Relaxed structures: Ni2O3

Films of Ni2O3 with (0001) faces were cut to different thicknesses. Each has the bulk's composition, and bare surfaces. The in-plane lattice was held at the bulk's, and all atoms relaxed.

The (0001) surface of Ni2O3 (R-3c), 4.4 Å film, spin-polarized, relaxed in PBE:
10
Lattice="4.8839 0 0 -2.4419 4.2296 0 0 0 17.0209" pbc="T T F"
Ni 1.221 3.525 7.019
O 2.778 0.827 7.441
O 0.336 1.992 7.441
O -1.893 3.525 7.441
Ni 1.221 0.705 8.51
Ni -1.221 2.115 8.511
O -0.336 0.827 9.58
O 2.106 1.992 9.58
O -0.548 3.525 9.58
Ni 1.221 3.525 10.002

The (0001) surface of Ni2O3 (R-3c), 6.6 Å film, spin-polarized, relaxed in PBE:
15
Lattice="4.8839 0 0 -2.4419 4.2296 0 0 0 19.2292" pbc="T T F"
Ni 1.221 3.525 7.025
O 2.817 0.835 7.415
O 0.31 2.022 7.415
O -1.906 3.487 7.415
Ni 1.221 0.705 8.374
Ni -1.221 2.115 8.574
O -0.296 0.705 9.615
O 1.979 2.019 9.615
O -0.463 3.621 9.615
Ni 1.221 3.525 10.655
Ni 1.221 0.705 10.855
O 2.817 0.575 11.814
O 0.536 2.152 11.814
O 2.752 3.618 11.814
Ni -1.221 2.115 12.204

The (0001) surface of Ni2O3 (R-3c), 8.8 Å film, spin-polarized, relaxed in PBE:
20
Lattice="4.8839 0 0 -2.4419 4.2296 0 0 0 21.4375" pbc="T T F"
Ni 1.221 3.525 7.008
O 2.807 0.843 7.403
O 0.309 2.009 7.403
O -1.895 3.493 7.403
Ni 1.221 0.705 8.393
Ni -1.221 2.115 8.538
O -0.285 0.76 9.558
O 2.021 1.981 9.558
O -0.516 3.603 9.558
Ni 1.221 3.525 10.434
Ni 1.221 0.705 11.003
O 2.958 0.626 11.88
O 0.421 2.248 11.88
O 2.727 3.47 11.88
Ni -1.221 2.115 12.899
Ni 1.221 3.525 13.044
O 4.337 0.737 14.035
O 2.133 2.22 14.035
O -0.365 3.387 14.035
Ni 1.221 0.705 14.429
